Computed properties of UV2O6 (C2/m)

This crystal was derived from UTi2O6 (C2/m) by replacing Ti by V.

How was it computed?
VASP relaxed the cell in PBEsol, with PBE PAW potentials (O, V_sv, U), a 520 eV cutoff, Gaussian smearing of 0.1 eV. A copy was also relaxed with the machine-learned potential MACE-MPA-0.

Computing times, on virtual CPUs of a shared Intel Xeon server
Method | k-points | One run
PBEsol (VASP) | 9×9×5 | 3.9 min on 16 CPUs
r2SCAN (VASP) | 9×9×5 | 42 min on 16 CPUs
OFR2 (VASP) | 9×9×5 | 18 min on 12 CPUs
HSE06 (VASP) | 5×5×3 | 2.2 h on 16 CPUs
MACE-MPA-0 | n/a | under 1 s on 1 CPU
One run is the wall time to compute the 9-atom cell from scratch, at fixed geometry with those k-points, plus any analysis of its bands, orbitals and charges, which differs between methods.

PBEsol often misses the gap of magnetic compounds like this one. In compounds of U, Np and Pu the orbital moment opposes the spin and is usually the larger, so a spin moment doesn't compare with a measured moment. A false metallic state tends to favour parallel spins. Real UO2, for one, is an antiferromagnet, and NpO2 and PuO2 have no ordered moment. Spin-orbit coupling is strong in a 5f shell, and a method leaves it out unless its name or settings say otherwise. PBEsol: Without a Hubbard U, the 5f levels lie too near the Fermi level, and PBEsol's volumes for magnetic 5f compounds are typically 4 to 5% below the measured ones. The spins were started parallel, and another order may lie lower.

Where are the atoms?
The crystal is monoclinic (C2/m). Its primitive cell in JSON:
{"lattice_angstrom": [[4.933, -1.8386, -0.0369], [4.933, 1.8386, -0.0369], [-3.4126, 0.0, 5.7903]], "species": ["O", "O", "O", "O", "O", "O", "V", "V", "U"], "fractional": [[0.0278, 0.0278, 0.7028], [0.9722, 0.9722, 0.2972], [0.2761, 0.2761, 0.4038], [0.7239, 0.7239, 0.5962], [0.3548, 0.3548, 0.9077], [0.6452, 0.6452, 0.0923], [0.1735, 0.1735, 0.5995], [0.8265, 0.8265, 0.4005], [0.0, 0.0, 0.0]]}

What does the calculation predict?
Formation energy (eV/atom): PBEsol gives −2.743
Spin moment per atom (μB): PBEsol gives 0.44
Volume per atom (Å³): PBEsol gives 11.62, MACE-MPA-0 gives 12.43
Bulk modulus (GPa): MACE-MPA-0 gives 153

What has been measured?
A sample of this composition has been made, with a cell that fits P-31m (quoted by Kovba et al., 1963).

What is known of its stability?
At 0 K, MACE-MPA-0 finds it unstable, with imaginary vibration in a supercell of 72 atoms (down to 45i cm⁻¹).